Relaxed structures: CsAgF3

Biaxial strain was applied to CsAgF3 in the (001) plane. Positive strain is tensile. The atoms and the rest of the lattice relaxed, so that the only stress is the imposed one.

CsAgF3 (I4/mcm), +1.5% biaxial strain in the (001) plane, relaxed in PBE (GPAW):
{"group": "I4/mcm", "cell": {"a": 6.681, "c": 8.676}, "sites": [["Ag", "4d", 0, 0.5, 0], ["Cs", "4a", 0, 0, 0.25], ["F", "4b", 0, 0.5, 0.25], ["F", "8h", 0.2202, 0.2798, 0]]}

CsAgF3 (I4/mcm), +3% biaxial strain in the (001) plane, relaxed in PBE (GPAW):
{"group": "I4/mcm", "cell": {"a": 6.78, "c": 8.617}, "sites": [["Ag", "4d", 0, 0.5, 0], ["Cs", "4a", 0, 0, 0.25], ["F", "4b", 0, 0.5, 0.25], ["F", "8h", 0.2165, 0.2835, 0]]}

CsAgF3 (I4/mcm), +4.5% biaxial strain in the (001) plane, relaxed in PBE (GPAW) (doubtful):
{"group": "I4/mcm", "cell": {"a": 6.879, "c": 8.574}, "sites": [["Ag", "4d", 0, 0.5, 0], ["Cs", "4a", 0, 0, 0.25], ["F", "4b", 0, 0.5, 0.25], ["F", "8h", 0.2131, 0.2869, 0]]}

CsAgF3 (I4/mcm), +4.5% biaxial strain in the (001) plane, relaxed in r2SCAN (VASP):
{"group": "I4/mcm", "cell": {"a": 6.617, "c": 8.479}, "sites": [["Ag", "4d", 0, 0.5, 0], ["Cs", "4a", 0, 0, 0.25], ["F", "4b", 0, 0.5, 0.25], ["F", "8h", 0.2225, 0.2775, 0]]}

CsAgF3 (I4/mcm), +4.5% biaxial strain in the (001) plane, other dimensions held, relaxed in PBE (GPAW):
{"group": "I4/mcm", "cell": {"a": 6.879, "c": 8.748}, "sites": [["Ag", "4d", 0, 0.5, 0], ["Cs", "4a", 0, 0, 0.25], ["F", "4b", 0, 0.5, 0.25], ["F", "8h", 0.2124, 0.2876, 0]]}
